Crystal record: Mg2AuSn (P4/mmm)

The starting structure is a calculated one from the Alexandria database (agm001127434).

Method
We optimised the atoms and lattice with plane-wave r2SCAN, keeping the symmetry. For comparison we relaxed it with the hybrid HSE06.

Computing times, on virtual CPUs of a shared AMD EPYC server
Method | k-points | One run
r2SCAN | 12×12×5 | 35 s on 1 CPU
r2SCAN+SOC | 12×12×5 | 50 s on 1 CPU
HSE06 | 10×10×4 | 38 s on 4 CPUs
One run is the wall time to compute the 4-atom cell from scratch, at fixed geometry with those k-points, plus any analysis of its bands, orbitals and charges, which differs between methods.

The plasma energy is the unscreened one, from the bands' slopes on the Fermi surface, which was sampled on a fine grid of its own, and not on the k-mesh. It is not the plasmon's energy, which is shifted by transitions between bands. Among metals that have been measured, Drude fits to optical data mostly come within 10% of such values for simple and noble metals. They are up to about 40% lower for transition metals and their compounds, and lower still for strongly correlated ones. The mean over directions is a root mean square. Spin-orbit coupling can matter with Au: in tests on metals with 5d elements, it lowered the plasma energy by 5% typically and 17% at most. The resistivity is only the part that phonons cause in a perfect, ordered crystal, by the Boltzmann equation with harmonic phonons and no thermal expansion. In tests, half of 74 compounds measured 1.1 to 2 times r2SCAN's value, or 1.2 to 2.1 times PBEsol's, in part from their defects. A quarter measured more, carbides often several times as much, and a few about a third less than was computed. Spin-orbit coupling is left out, and can matter with Au: in tests with Ta, W, Re, Ir and Pt, leaving it out put the resistivity 4 to 36% low. The mean over directions is the inverse of the mean conductivity, and is near a polycrystal's value. HSE06 tends to make a metal's bands too wide and its moments too large, so a GGA is often nearer to measurement.

Structure
Tetragonal, P4/mmm (No. 123), with a = 3.296 Å, c = 7.554 Å
Mg 2g (0, 0, 0.210)
Sn 1d (1/2, 1/2, 1/2)
Au 1c (1/2, 1/2, 0)

Stability
At 0 K, r2SCAN finds no imaginary vibration in a supercell of 128 atoms.

Properties
Formation energy (eV/atom): r2SCAN gives −0.351, HSE06 gives −0.336
Volume per atom (Å³): r2SCAN gives 20.52, HSE06 gives 20.65
Resistivity from phonons at 300 K (mean over directions), in μΩ cm: r2SCAN gives 8.91
Drude plasma energy (mean over directions), in eV: r2SCAN gives 9.15

It has no band gap in r2SCAN. It has none in HSE06 either.